Relaxed structures: Ti4C3

A uniaxial stress strained Ti4C3 along [0001]. Positive strain is tensile. The atoms and the rest of the lattice relaxed, so that the only stress is the imposed one.

Ti4C3 (R3m), -2% uniaxial strain along [0001], relaxed in PBEsol (VASP):
{"group": "R3m", "cell": {"a": 3.073, "c": 28.64}, "sites": [["C", "3a", 0, 0, 0.084], ["C", "3a", 0, 0, 0.5038], ["C", "3a", 0, 0, 0.9968], ["Ti", "3a", 0, 0, 0.2061], ["Ti", "3a", 0, 0, 0.3758], ["Ti", "3a", 0, 0, 0.6276], ["Ti", "3a", 0, 0, 0.791]]}

Ti4C3 (R3m), -1% uniaxial strain along [0001], relaxed in PBEsol (VASP):
{"group": "R3m", "cell": {"a": 3.067, "c": 28.932}, "sites": [["C", "3a", 0, 0, 0.003], ["C", "3a", 0, 0, 0.4965], ["C", "3a", 0, 0, 0.916], ["Ti", "3a", 0, 0, 0.2092], ["Ti", "3a", 0, 0, 0.3719], ["Ti", "3a", 0, 0, 0.6241], ["Ti", "3a", 0, 0, 0.7942]]}

Ti4C3 (R3m), +1% uniaxial strain along [0001], relaxed in PBEsol (VASP):
{"group": "R3m", "cell": {"a": 3.058, "c": 29.517}, "sites": [["C", "3a", 0, 0, 0.084], ["C", "3a", 0, 0, 0.5028], ["C", "3a", 0, 0, 0.9974], ["Ti", "3a", 0, 0, 0.2049], ["Ti", "3a", 0, 0, 0.3763], ["Ti", "3a", 0, 0, 0.629], ["Ti", "3a", 0, 0, 0.7905]]}

Ti4C3 (R3m), +2% uniaxial strain along [0001], relaxed in PBEsol (VASP):
{"group": "R3m", "cell": {"a": 3.054, "c": 29.809}, "sites": [["C", "3a", 0, 0, 0.0023], ["C", "3a", 0, 0, 0.4975], ["C", "3a", 0, 0, 0.916], ["Ti", "3a", 0, 0, 0.2097], ["Ti", "3a", 0, 0, 0.3705], ["Ti", "3a", 0, 0, 0.6235], ["Ti", "3a", 0, 0, 0.7955]]}

Ti4C3 (R3m), +2% uniaxial strain along [0001], other dimensions held, relaxed in PBEsol (VASP):
{"group": "R3m", "cell": {"a": 3.062, "c": 29.809}, "sites": [["C", "3a", 0, 0, 0.084], ["C", "3a", 0, 0, 0.5025], ["C", "3a", 0, 0, 0.9978], ["Ti", "3a", 0, 0, 0.2043], ["Ti", "3a", 0, 0, 0.3765], ["Ti", "3a", 0, 0, 0.6297], ["Ti", "3a", 0, 0, 0.7903]]}
